Relaxed structures: SnGeSiN4

In SnGeSiN4, every Sn atom was replaced by Zr, Hf or Pb. Each began in the structure of SnGeSiN4, and the atoms and the lattice relaxed within its symmetry.

PbGeSiN4 (I212121), held on the lattice of SnGeSiN4, relaxed in PBEsol (VASP):
{"group": "I2_12_12_1", "cell": {"a": 6.8, "b": 6.941, "c": 6.989}, "sites": [["Ge", "4c", 0, 0.25, 0.9139], ["N", "8d", 0.0117, 0.4812, 0.0437], ["N", "8d", 0.219, 0.2845, 0.7633], ["Pb", "4b", 0.25, 0.1396, 0.5], ["Si", "4a", 0.1515, 0.5, 0.25]]}
